Computed properties of LiMn2O3 (C2/c)

The starting structure is Materials Project mp-770537.

Method
The geometry is from PBEsol (420 eV cutoff) under symmetry constraints. Values from the machine-learned potential MACE-MPA-0 and r2SCAN+rVV10 follow a separate relaxation.

Computing times, on virtual CPUs of a shared Intel Xeon (Granite Rapids) server
Method | k-points | One run
PBEsol | 8×8×4 | 98 s on 12 CPUs
r2SCAN+rVV10 | 8×8×4 | 88 s on 16 CPUs
MACE-MPA-0 | n/a | under 1 s on 1 CPU
One run is the wall time to compute the 24-atom cell from scratch, at fixed geometry with those k-points, plus any analysis of its bands, orbitals and charges, which differs between methods.

The density of states is a broadened average over interpolated bands, and can be 20% or more from the value at the Fermi level itself. PBEsol often misses the gap of magnetic compounds like this one. The formation energy's elemental references include antiferromagnetic fcc Mn. Bulk LiMn2O3 was computed with parallel spins. At its relaxed geometry under PBEsol, the lower of two antiparallel starts ends about 30 meV per magnetic atom lower, so the moment, gap and stability given are not the ground state's.

Properties
Formation energy (eV/atom): PBEsol gives −1.638
Spin moment per atom (μB): PBEsol gives 1.33, r2SCAN+rVV10 gives 1.50
Volume per atom (Å³): PBEsol gives 9.25, MACE-MPA-0 gives 10.47, r2SCAN+rVV10 gives 9.58
Bulk modulus (GPa): MACE-MPA-0 gives 119
Density of states within 0.4 eV of E_F (states/eV per atom): PBEsol gives 0.36, r2SCAN+rVV10 gives 0.26

It has no band gap in PBEsol, and the states at the Fermi level are mainly Mn d.

Stability
At 0 K, MACE-MPA-0 finds no imaginary vibration at the zone centre.

Structure
The crystal is monoclinic, C2/c (No. 15), with a = 5.342 Å, b = 8.527 Å, c = 9.788 Å, β = 95.4°. Its sites are Li 4e (0, 0.580, 1/4), 4e (0, 0.252, 1/4); O 8f (0.146, 0.082, 0.120), 8f (0.352, 0.251, 0.379), 8f (0.160, 0.418, 0.125); Mn 4c (1/4, 1/4, 0), 8f (0.248, 0.585, 0.001), 4e (0, 0.083, 3/4).